Hf3ZrMoWN6 (R3)

This crystal was derived from Hf3ZrMo2N6 (R3; itself made from MoN by substitution) by replacing 50% of the Mo by W in an ordered pattern.

Method
Structure relaxed by r2SCAN in our DFT code. Relaxed separately: the machine-learned potential SevenNet-0.

Computing times, on virtual CPUs of a shared Intel Xeon (Granite Rapids) server
Method | k-points | One run
r2SCAN (our DFT code) | 7×7×7 | 3.6 min on 2 CPUs
r2SCAN (VASP) | 7×7×7 | not given
r2SCAN+SOC (our DFT code) | 7×7×7 | 14 min on 2 CPUs
SevenNet-0 | n/a | under 1 s on 1 CPU
One run is the wall time to compute the 12-atom cell from scratch, at fixed geometry with those k-points, plus any analysis of its bands, orbitals and charges, which differs between methods.

The density of states is a broadened average over interpolated bands, and can be 20% or more from the value at the Fermi level itself.

Properties
Property | Method and value
Formation energy (eV/atom) | r2SCAN gives −1.106, SevenNet-0 gives −1.061
Volume per atom (Å³) | r2SCAN gives 11.35, SevenNet-0 gives 11.23
Bulk modulus (GPa) | SevenNet-0 gives 253
Density of states within 0.4 eV of E_F (states/eV per atom) | r2SCAN gives 0.39

It has no band gap in r2SCAN, and the states at the Fermi level are mainly Hf d, W d and Mo d.

Stability
At 0 K, SevenNet-0 finds no imaginary vibration in a supercell of 48 atoms.

Structure
The crystal is trigonal (R3). Its primitive cell in extended XYZ format, in Å:
12
Lattice="2.6081 4.5173 0 -2.6081 4.5173 0 0 -3.0115 5.7804" pbc="T T T"
N 0.912 1.508 4.296
N 1.729 3.011 1.484
N 0.846 4.553 4.296
N -0.865 1.515 1.484
N -1.759 2.974 4.296
N -0.864 4.509 1.484
Zr 0 6.023 0.021
W 0 6.023 2.896
Mo 0 0 2.888
Hf 0 0 0.018
Hf 0 0 5.743
Hf 0 3.012 2.888